Sc2AlBP4 (Cm)

Sc2AlBP4 was derived from Ga2AlBN4 (Cm; itself made from GaN by substitution) by replacing Ga by In, then replacing N by P, then replacing In by Sc.

The geometry is from PBEsol (420 eV cutoff) under symmetry constraints. Values from the machine-learned potential PET-OMat-S and r2SCAN follow a separate relaxation.

Computing times, on virtual CPUs of a shared Intel Xeon (Granite Rapids) server
Method | k-points | One run
PBEsol | 7×4×7 | 58 s on 1 CPU
r2SCAN | 7×4×7 | 62 s on 1 CPU
PET-OMat-S | n/a | under 1 s on 1 CPU
One run is the wall time to compute the 8-atom cell from scratch, at fixed geometry with those k-points, plus any analysis of its bands, orbitals and charges, which differs between methods.

The cell's proportions changed by 29% as it relaxed. The formation energy's elemental references include orthorhombic P.

{"space_group": "Cm (No. 8)", "abc_angstrom": [13.052, 3.644, 7.486], "angles": [90, 122.9, 90], "sites": [["B", "2a", 0.5147, 0, 0.8334], ["P", "2a", 0.95, 0, 0.6662], ["P", "2a", 0.7018, 0, 0.0269], ["P", "2a", 0.479, 0, 0.0718], ["P", "2a", 0.1724, 0, 0.5596], ["Al", "2a", 0.2666, 0, 0.915], ["Sc", "2a", 0.7143, 0, 0.3894], ["Sc", "2a", 0.9511, 0, 0.2877]]}

Band gap (eV): PBEsol gives 0.08, r2SCAN gives 0.32
Formation energy (eV/atom): PBEsol gives −0.504, PET-OMat-S gives −0.512
Volume per atom (Å³): PBEsol gives 18.68, PET-OMat-S gives 19.29, r2SCAN gives 19.28
Bulk modulus (GPa): PET-OMat-S gives 75, r2SCAN gives 83
Shear modulus (GPa): PET-OMat-S gives 29, r2SCAN gives 24
Debye temperature from elasticity (K): PET-OMat-S gives 407, r2SCAN gives 370

At 0 K, PBEsol finds almost no stiffness against one strain, though r2SCAN finds no imaginary vibration at the zone centre.